Relaxed structures: CdZn3S3Se

In CdZn3S3Se, one Cd atom in 4 was replaced by Al, Cu or In. All runs used one cell of 32 atoms, in which the atoms and the lattice relaxed.

CdZn3S3Se (Pma2), relaxed in r2SCAN:
{"group": "Pma2", "cell": {"a": 7.901, "b": 7.88, "c": 5.575}, "sites": [["Cd", "2c", 0.25, 0.7575, 0.0069], ["S", "2c", 0.25, 0.012, 0.7365], ["S", "4d", 0.0127, 0.245, 0.262], ["Se", "2c", 0.25, 0.4882, 0.7385], ["Zn", "2a", 0, 0, 0.5053], ["Zn", "2b", 0, 0.5, 0.4821], ["Zn", "2c", 0.25, 0.2405, 0.0067]]}

CdZn3S3Se (Pma2), relaxed in PBEsol:
{"group": "Pma2", "cell": {"a": 7.845, "b": 7.826, "c": 5.538}, "sites": [["Cd", "2c", 0.25, 0.7576, 0.0067], ["S", "2c", 0.25, 0.0118, 0.7367], ["S", "4d", 0.0124, 0.2449, 0.2619], ["Se", "2c", 0.25, 0.4881, 0.7388], ["Zn", "2a", 0, 0, 0.5055], ["Zn", "2b", 0, 0.5, 0.4814], ["Zn", "2c", 0.25, 0.2402, 0.0071]]}

Al substituting for Cd in CdZn3S3Se (Pma2), 1 in 4, relaxed in r2SCAN:
32
Lattice="0 7.8811 5.5706 0 -7.8868 5.5787 7.8943 0.0029 -5.5747" pbc="T T T"
Zn 7.855 3.925 -2.667
S 4.054 1.901 -1.488
S 7.787 1.901 -1.488
Zn 5.921 1.905 -0.081
Zn 1.952 -1.901 0.002
Cd 5.921 -1.911 -0.045
Cd 1.975 1.912 -0.044
Se 5.921 3.998 1.342
Se 5.921 -4.067 1.438
S 5.921 0.126 1.448
Se 2.002 -3.848 1.487
S 2.005 -0.098 1.49
Se 1.945 4.036 1.483
Zn 0.026 -0.039 2.751
Zn 3.983 0.026 2.771
Zn 7.858 0.026 2.771
Zn 3.987 -3.962 2.912
Zn 0.011 -3.909 2.884
Zn 3.936 3.975 2.88
S 0.138 -1.932 4.131
S 4.052 1.963 4.09
S 7.789 1.963 4.09
S 3.809 5.952 4.127
S 4.03 -1.927 4.234
S 7.811 -1.927 4.234
Al 5.921 -1.909 5.535
Cd 1.972 1.909 5.531
Zn 5.921 1.879 5.493
Zn 1.995 -1.904 5.576
S 5.921 -0.079 6.911
S 1.942 -0.1 7.065
Zn 3.921 -0.042 8.326

Al substituting for Cd in CdZn3S3Se (Pma2), 1 in 4, relaxed in PBEsol:
32
Lattice="0 7.8289 5.5347 0 -7.834 5.5419 7.8405 0.0025 -5.5383" pbc="T T T"
Zn 7.804 3.901 -2.647
S 4.022 1.89 -1.475
S 7.739 1.89 -1.475
Zn 5.88 1.889 -0.079
Zn 1.94 -1.886 -0.004
Cd 5.88 -1.898 -0.043
Cd 1.962 1.898 -0.042
Se 5.88 3.957 1.342
S 5.88 7.768 1.336
Se 5.88 -4.037 1.428
S 5.88 0.121 1.439
Se 1.986 -3.823 1.473
S 1.989 -0.094 1.477
Se 1.934 4.009 1.47
Zn 0.023 -0.036 2.732
Zn 3.953 0.024 2.751
Zn 7.808 0.024 2.751
Zn 0.01 -3.885 2.869
Zn 3.957 -3.933 2.895
Zn 3.91 3.946 2.865
S 0.13 -1.918 4.105
S 4.021 1.946 4.067
S 7.74 1.946 4.067
S 3.791 5.914 4.101
S 3.986 -1.912 4.196
S 7.775 -1.912 4.196
Zn 1.98 -1.889 5.534
Al 5.88 -1.896 5.498
Cd 1.958 1.896 5.496
Zn 5.88 1.863 5.46
S 1.932 -0.097 7.015
Zn 3.897 -0.039 8.27

Cu substituting for Cd in CdZn3S3Se (Pma2), 1 in 4, relaxed in r2SCAN:
32
Lattice="0 7.8124 5.5369 0 -7.811 5.5349 7.8323 -0.0007 -5.5359" pbc="T T T"
Zn 7.799 -0.023 -2.836
Zn 7.796 -3.887 -2.705
Zn 7.802 3.941 -2.62
S 4.025 1.901 -1.463
S 7.723 1.901 -1.463
Cd 5.874 -1.892 -0.038
Cd 1.957 1.893 -0.039
Zn 5.874 1.936 -0.022
Se 5.874 3.982 1.331
Se 5.874 -4.025 1.438
S 5.874 7.749 1.356
Se 1.976 -3.809 1.466
S 1.97 -0.103 1.473
S 5.874 0.116 1.457
Se 1.94 4.003 1.467
Zn 3.936 -0.037 2.776
Zn 7.813 -0.037 2.776
Zn 3.953 3.925 2.832
Zn 3.946 -3.87 2.915
S 0.122 -1.915 4.09
S 4.025 1.927 4.068
S 7.723 1.927 4.068
S 3.794 5.897 4.091
S 3.971 -1.914 4.195
S 7.777 -1.914 4.195
Zn 2.017 -1.883 5.491
Cu 5.874 -1.857 5.473
Zn 5.874 1.814 5.502
Cd 1.959 1.894 5.497
Zn 1.9 5.929 5.492
S 1.946 -0.102 7.009
Zn 3.949 -0.022 8.236

Cu substituting for Cd in CdZn3S3Se (Pma2), 1 in 4, relaxed in PBEsol:
32
Lattice="0 7.7586 5.5 0 -7.7572 5.498 7.7745 -0.0007 -5.499" pbc="T T T"
Zn 7.738 -0.021 -2.819
Zn 7.733 -3.864 -2.685
Zn 7.747 3.916 -2.597
S 3.993 1.889 -1.452
S 7.668 1.889 -1.452
Cd 5.831 -1.878 -0.036
Cd 1.943 1.879 -0.038
Zn 5.831 1.921 -0.018
Se 5.831 3.963 1.313
S 5.831 7.688 1.342
Se 5.831 -3.997 1.428
S 5.831 0.113 1.449
Se 1.96 -3.781 1.455
S 1.954 -0.102 1.461
Se 1.927 3.977 1.456
Zn 3.904 -0.04 2.757
Zn 7.758 -0.04 2.757
Zn 3.929 3.895 2.815
Zn 3.915 -3.841 2.901
S 3.993 1.911 4.042
S 7.668 1.911 4.042
S 0.117 -1.901 4.062
S 3.77 5.857 4.063
S 3.95 -1.899 4.172
S 7.712 -1.899 4.172
Zn 2.002 -1.867 5.448
Cu 5.831 -1.841 5.434
Zn 1.885 5.89 5.449
Zn 5.831 1.797 5.467
Cd 1.944 1.88 5.461
S 1.934 -0.101 6.96
Zn 3.924 -0.02 8.179

In substituting for Cd in CdZn3S3Se (Pma2), 1 in 4, relaxed in r2SCAN:
32
Lattice="0 7.9045 5.6024 0 -7.8993 5.595 7.9568 -0.0026 -5.5987" pbc="T T T"
S 5.968 0.101 -4.101
S 4.08 1.934 -1.46
S 7.855 1.934 -1.46
Zn 2.026 -1.901 -0.023
Cd 5.968 -1.913 -0.034
Zn 5.968 1.888 -0.047
Se 5.968 -4.043 1.471
Se 1.982 -3.865 1.461
S 1.988 -0.089 1.475
S 5.968 0.097 1.482
Se 5.968 3.856 1.479
Se 1.996 4.037 1.465
Zn 0.019 0.001 2.787
Zn 3.972 0.021 2.758
Zn 3.967 -3.973 2.882
Zn 0.013 -3.947 2.913
Zn 0.011 3.929 2.886
Zn 3.965 3.955 2.917
S 0.089 -1.935 4.136
S 3.815 -1.94 4.108
S 4.083 1.937 4.137
S 7.852 1.937 4.137
S 0.163 5.962 4.112
S 3.889 5.967 4.14
Cd 1.987 -5.984 5.547
In 5.968 -1.901 5.512
Zn 1.952 -1.898 5.576
Cd 1.991 1.918 5.55
Zn 5.968 1.918 5.557
S 1.991 -0.086 7.073
Zn 0.006 0.023 8.357
Zn 3.959 0.004 8.386

In substituting for Cd in CdZn3S3Se (Pma2), 1 in 4, relaxed in PBEsol:
32
Lattice="0 7.8572 5.5649 0 -7.8555 5.5624 7.8941 -0.0009 -5.5637" pbc="T T T"
S 5.921 0.098 -4.086
S 4.044 1.921 -1.455
S 7.797 1.921 -1.455
Zn 5.921 1.87 -0.057
Zn 2.004 -1.885 -0.022
Cd 5.921 -1.903 -0.035
Se 5.921 -4.022 1.456
Se 1.97 -3.839 1.452
S 1.975 -0.087 1.465
S 5.921 0.095 1.466
Se 5.921 3.822 1.471
Se 1.977 4.017 1.453
Zn 3.946 0.024 2.739
Zn 0.022 -0.001 2.767
Zn 3.941 -3.951 2.869
Zn 0.019 -3.923 2.903
Zn 0.006 3.905 2.87
Zn 3.928 3.933 2.904
S 0.091 -1.922 4.111
S 3.809 -1.925 4.089
S 4.046 1.926 4.11
S 7.795 1.926 4.11
S 3.856 5.934 4.112
Cd 1.973 -5.951 5.518
Zn 1.943 -1.885 5.541
In 5.921 -1.905 5.5
Cd 1.974 1.905 5.52
Zn 5.921 1.904 5.513
S 1.972 -0.086 7.029
Zn 0.001 0.025 8.303
Zn 3.925 0 8.33
S 0.138 -1.924 9.653
